Relaxed structures: MgPb3S4

Films of MgPb3S4 with (10-10) faces were cut to different thicknesses. Each has the bulk's composition, and bare surfaces. Indices refer to the conventional cell of the ordered crystal (R-3m). The in-plane lattice was held at the bulk's, and all atoms relaxed.

The (10-10) surface of MgPb3S4 (R-3m), 3.5 Å film, relaxed in r2SCAN (VASP):
24
Lattice="4.069 0 0 0 40.7222 0 0 0 15.3306" pbc="T T F"
Pb 0 23.277 5.907
Pb 2.034 37.998 5.985
S 2.034 21.317 6.129
Pb 2.034 17.492 6.588
Pb 2.034 6.652 6.763
S 0 8.563 7.054
S 0 39.663 7.157
S 2.034 35.902 7.402
Mg 2.034 0.405 7.454
S 2.034 15.134 7.542
S 2.034 24.489 7.528
Mg 0 13.574 7.665
Pb 0 33.935 7.665
S 2.034 2.659 7.802
S 2.034 12.014 7.788
Mg 2.034 26.743 7.877
S 2.034 31.969 7.929
S 0 28.207 8.174
S 0 18.585 8.276
Pb 2.034 20.496 8.568
Pb 2.034 9.656 8.743
S 2.034 5.831 9.201
Pb 2.034 29.872 9.345
Pb 0 3.871 9.423

The (10-10) surface of MgPb3S4 (R-3m), 3.5 Å film, relaxed in PBEsol (VASP):
24
Lattice="4.0361 0 0 0 40.1749 0 0 0 15.3306" pbc="T T F"
Pb 0 22.892 5.901
S 2.018 20.947 6.022
Pb 2.018 37.548 6.041
Pb 2.018 17.331 6.692
Pb 2.018 6.427 6.796
S 0 8.352 6.962
S 0 39.258 7.129
Mg 2.018 0.58 7.349
S 2.018 35.436 7.439
S 2.018 14.951 7.601
S 2.018 23.93 7.647
S 2.018 2.853 7.684
S 2.018 11.833 7.73
Mg 0 13.392 7.665
Pb 0 33.479 7.665
S 2.018 31.523 7.891
Mg 2.018 26.203 7.982
S 0 27.7 8.202
S 0 18.432 8.369
Pb 2.018 20.356 8.535
Pb 2.018 9.452 8.638
S 2.018 5.837 9.309
Pb 2.018 29.41 9.289
Pb 0 3.892 9.43

The (10-10) surface of MgPb3S4 (R-3m), 5.8 Å film, relaxed in r2SCAN (VASP):
40
Lattice="4.069 0 0 0 40.7222 0 0 0 17.6611" pbc="T T F"
S 2.034 32.88 5.447
S 2.034 0.767 6.53
S 2.034 22.089 6.507
Pb 0 34.233 6.471
Pb 2.034 16.961 6.559
Pb 0 2.542 6.67
S 0 27.974 7.015
Pb 0 23.636 7.263
Pb 2.034 37.274 7.285
Pb 2.034 30.611 7.386
Pb 2.034 7.432 7.452
Mg 2.034 26.992 7.633
S 2.034 11.304 7.739
S 2.034 14.747 7.88
S 0 18.316 7.866
Mg 0 12.583 8.008
S 2.034 5.024 8.269
S 0 38.811 8.323
S 0 32.366 8.53
Mg 2.034 0 8.831
Pb 2.034 20.361 8.831
S 0 8.356 9.132
S 0 1.911 9.338
S 2.034 35.699 9.392
Mg 0 28.139 9.653
S 0 22.406 9.795
S 2.034 25.975 9.781
S 2.034 29.418 9.922
Mg 2.034 13.73 10.028
Pb 2.034 33.291 10.209
Pb 2.034 10.111 10.275
Pb 2.034 3.448 10.376
Pb 0 17.086 10.398
S 0 12.748 10.647
Pb 0 38.181 10.991
Pb 2.034 23.761 11.103
S 2.034 39.955 11.131
Pb 0 6.489 11.19
S 2.034 18.633 11.154
S 2.034 7.842 12.214

The (10-10) surface of MgPb3S4 (R-3m), 5.8 Å film, relaxed in PBEsol (VASP):
40
Lattice="4.0361 0 0 0 40.1749 0 0 0 17.6611" pbc="T T F"
S 2.018 32.441 5.555
Pb 2.018 16.741 6.489
S 2.018 0.943 6.609
S 2.018 21.94 6.647
Pb 0 33.807 6.616
Pb 0 2.711 6.887
S 0 27.586 6.989
Pb 2.018 36.732 7.169
Pb 2.018 30.15 7.297
Pb 2.018 7.48 7.485
Pb 0 23.442 7.497
Mg 2.018 26.549 7.61
S 2.018 11.103 7.75
S 0 18.13 7.742
S 2.018 14.547 7.85
Mg 0 12.399 8.03
S 0 38.283 8.172
S 2.018 5.08 8.424
S 0 31.838 8.52
Mg 2.018 0 8.831
Pb 2.018 20.087 8.831
S 0 8.336 9.141
S 2.018 35.095 9.237
S 0 1.892 9.489
Mg 0 27.776 9.631
S 2.018 25.628 9.811
S 0 22.045 9.919
S 2.018 29.072 9.911
Mg 2.018 13.626 10.051
Pb 0 16.733 10.164
Pb 2.018 32.694 10.176
Pb 2.018 10.024 10.364
Pb 2.018 3.443 10.492
S 0 12.589 10.672
Pb 0 37.464 10.775
Pb 0 6.368 11.045
S 2.018 18.235 11.015
S 2.018 39.232 11.052
Pb 2.018 23.434 11.172
S 2.018 7.734 12.106
